Relaxed structures: NaPt3B

In NaPt3B, every Na atom was replaced by Li, Ag or La. Each began in the structure of NaPt3B, and the atoms and the lattice relaxed within its symmetry.

NaPt3B (P6/mmm), relaxed in PBEsol (GPAW):
{"group": "P6/mmm", "cell": {"a": 5.532, "c": 5.511}, "sites": [["B", "2d", "1/3", "2/3", 0.5], ["Na", "1a", 0, 0, 0], ["Na", "1b", 0, 0, 0.5], ["Pt", "6i", 0, 0.5, 0.241]]}

NaPt3B (P6/mmm), relaxed in PW91 (VASP):
{"group": "P6/mmm", "cell": {"a": 5.612, "c": 5.583}, "sites": [["B", "2d", "1/3", "2/3", 0.5], ["Na", "1a", 0, 0, 0], ["Na", "1b", 0, 0, 0.5], ["Pt", "6i", 0, 0.5, 0.2423]]}

LiPt3B (P6/mmm), unstable to distortion according to a learned potential, relaxed in PW91 (VASP):
{"group": "P6/mmm", "cell": {"a": 5.525, "c": 5.557}, "sites": [["B", "2d", "1/3", "2/3", 0.5], ["Li", "1a", 0, 0, 0], ["Li", "1b", 0, 0, 0.5], ["Pt", "6i", 0, 0.5, 0.2407]]}

LiPt3B (P6/mmm), unstable to distortion according to a learned potential, relaxed in r2SCAN (VASP):
{"group": "P6/mmm", "cell": {"a": 5.476, "c": 5.517}, "sites": [["B", "2d", "1/3", "2/3", 0.5], ["Li", "1a", 0, 0, 0], ["Li", "1b", 0, 0, 0.5], ["Pt", "6i", 0, 0.5, 0.2404]]}

AgPt3B (P6/mmm), relaxed in PW91 (VASP):
{"group": "P6/mmm", "cell": {"a": 5.581, "c": 5.569}, "sites": [["Ag", "1a", 0, 0, 0], ["Ag", "1b", 0, 0, 0.5], ["B", "2d", "1/3", "2/3", 0.5], ["Pt", "6i", 0, 0.5, 0.2422]]}

AgPt3B (P6/mmm), relaxed in r2SCAN (VASP):
{"group": "P6/mmm", "cell": {"a": 5.535, "c": 5.526}, "sites": [["Ag", "1a", 0, 0, 0], ["Ag", "1b", 0, 0, 0.5], ["B", "2d", "1/3", "2/3", 0.5], ["Pt", "6i", 0, 0.5, 0.2418]]}

LaPt3B (P6/mmm), relaxed in PW91 (VASP):
{"group": "P6/mmm", "cell": {"a": 5.493, "c": 6.829}, "sites": [["B", "2d", "1/3", "2/3", 0.5], ["La", "1a", 0, 0, 0], ["La", "1b", 0, 0, 0.5], ["Pt", "6i", 0, 0.5, 0.2676]]}

LaPt3B (P6/mmm), relaxed in PBE (CP2K):
{"group": "P6/mmm", "cell": {"a": 5.486, "c": 6.875}, "sites": [["B", "2d", "1/3", "2/3", 0.5], ["La", "1a", 0, 0, 0], ["La", "1b", 0, 0, 0.5], ["Pt", "6i", 0, 0.5, 0.2691]]}
